ZnGaAlS2O2 (C2)

ZnGaAlS2O2 was built from ZnGaAlS4 (I-4) by replacing 50% of the S by O in an ordered pattern.

How was it computed?
Our DFT code relaxed the cell in HSE06, with our DFT code's soft PAW datasets, plane waves to 420 eV, Gaussian smearing of 0.02 eV, and energies, forces and stresses corrected to twice the k-points along each axis by r2SCAN's change. A copy was also relaxed with r2SCAN (our DFT code) and the machine-learned potential SevenNet-0.

Computing times, on virtual CPUs of a shared AMD EPYC server
Method | k-points | One run
HSE06 (our DFT code) | 5×5×5 | 81 s on 2 CPUs
r2SCAN (our DFT code) | 7×7×7 | 98 s on 1 CPU
r2SCAN+D3(BJ) (our DFT code) | 7×7×7 | 39 s on 1 CPU
MS-PBEl (VASP) | 7×7×7 | not given
HISS (our DFT code) | 4×4×4 | 85 s on 1 CPU
SevenNet-0 | n/a | under 1 s on 1 CPU
One run is the wall time to compute the 7-atom cell from scratch, at fixed geometry with those k-points, plus any analysis of its bands, orbitals and charges, which differs between methods. Semilocal runs correct the energies, forces and stresses of HSE06 (our DFT code) and HISS (our DFT code) for a coarse k-mesh, and a single run's time leaves them out.

The formation energy's elemental references include the S8 molecule.

Where are the atoms?
data_ZnGaAlS2O2
_symmetry_space_group_name_H-M 'C2'
_symmetry_Int_Tables_number 5
_cell_length_a 6.768
_cell_length_b 9.302
_cell_length_c 4.891
_cell_angle_alpha 90
_cell_angle_beta 130.98
_cell_angle_gamma 90
loop_
_atom_site_label
_atom_site_fract_x
_atom_site_fract_y
_atom_site_fract_z
Al1 0 0.4777 0
O1 0.3167 0.8859 0.0881
S1 0.2703 0.1262 0.5125
Zn1 0 0.9798 0
Ga1 0 0.2681 0.5

What is known of its stability?
At 0 K, HSE06 finds no imaginary vibration at the zone centre. Its HSE06 energy of mixing from ZnGaAlS4 and ZnGaAlO4 in the I-4 structure is +76 meV/atom.

What does the calculation predict?
Property | HSE06 | r2SCAN | SevenNet-0
Band gap (eV) | 2.51 | 1.90 | n/a
Formation energy (eV/atom) | −1.533 | −1.611 | −1.409
Volume per atom (Å³) | 16.60 | 16.41 | 17.13
Bulk modulus (GPa) | n/a | n/a | 54

In HSE06 the gap is indirect. The hybrid HISS in our DFT code disagrees on the bulk modulus, giving 77 GPa. PBEsol+D3(BJ) in the program GPAW disagrees on the band gap, giving 1.26 eV.